Relaxed structures: TaMoS4

In TaMoS4, one Ta atom in 4 was replaced by V, Fe or Nb. All runs used one cell of 24 atoms, in which the atoms and the lattice relaxed.

Fe substituting for Ta in TaMoS4 (P-6m2), 1 in 4, relaxed in PBE+D3(BJ) (VASP) (doubtful):
{"group": "P-6m2", "cell": {"a": 6.378, "c": 11.963}, "sites": [["Fe", "1b", 0, 0, 0.5], ["Mo", "1e", "2/3", "1/3", 0], ["Mo", "3j", 0.1666, 0.3332, 0], ["S", "2g", 0, 0, 0.1293], ["S", "2i", "2/3", "1/3", 0.3668], ["S", "6n", 0.0001, 0.5001, 0.1297], ["S", "6n", 0.1583, 0.3167, 0.3719], ["Ta", "3k", 0.0002, 0.5001, 0.5]]}
